Ge4Sb4S5Te5 (Cm)

The starting structure is that of Ge2Bi2Te5 (R3m), with Bi replaced by Sb and half of the Te replaced by S in one ordered arrangement.

Our DFT code relaxed the cell in rVV10, with our DFT code's soft PAW datasets, plane waves to 420 eV, Gaussian smearing of 0.02 eV. A copy was also relaxed with BEEF-vdW (VASP).

Computing times, on virtual CPUs of a shared Intel Xeon server
Method | k-points | One run
rVV10 (our DFT code) | 5×3×5 | 2.1 min on 4 CPUs
BEEF-vdW (VASP) | 5×3×5 | not given
HSE06 (VASP) | 3×2×3 | not given
One run is the wall time to compute the 18-atom cell from scratch, at fixed geometry with those k-points, plus any analysis of its bands, orbitals and charges, which differs between methods. Semilocal runs correct the energies, forces and stresses of HSE06 (VASP) for a coarse k-mesh, and a single run's time leaves them out.

The formation energy's elemental references include the S8 molecule. BEEF-vdW is a GGA with nonlocal correlation for dispersion forces, fitted with surface chemistry in mind. The geometry comes from the rVV10 functional, which tends to make lattice constants too large, by up to about 3%.

The crystal is monoclinic (Cm). Its primitive cell in POSCAR format:
Ge4Sb4S5Te5
1.0
0 4.1087 0
-0.4239 0 7.0592
17.6308 -2.0544 0.0702
S Ge Sb Te
5 4 4 5
Direct
0.1988 0.3979 0.3975
0.4858 0.4889 0.9716
0.9004 0.3017 0.8008
0.8001 0.592 0.6003
0.9921 0.9995 0.9842
0.368 0.4471 0.736
0.7627 0.2812 0.5254
0.8697 0.9808 0.7394
0.2651 0.7251 0.5302
0.1437 0.0426 0.2873
0.0207 0.3435 0.0415
0.6611 0.5342 0.3221
0.5344 0.8555 0.0689
0.5878 0.2056 0.1756
0.3024 0.1007 0.6049
0.0942 0.6883 0.1884
0.7018 0.9037 0.4037
0.4111 0.8117 0.8223

Property | Method and value
Formation energy (eV/atom) | rVV10 gives −0.183, BEEF-vdW gives −0.141
Bulk modulus (GPa) | rVV10 gives 32
Shear modulus (GPa) | rVV10 gives 13

r2SCAN+rVV10 in our DFT code has no result, as its relaxation didn't settle in 14 steps. r2SCAN+rVV10 in the program VASP has no result, as its relaxation didn't settle in 14 steps.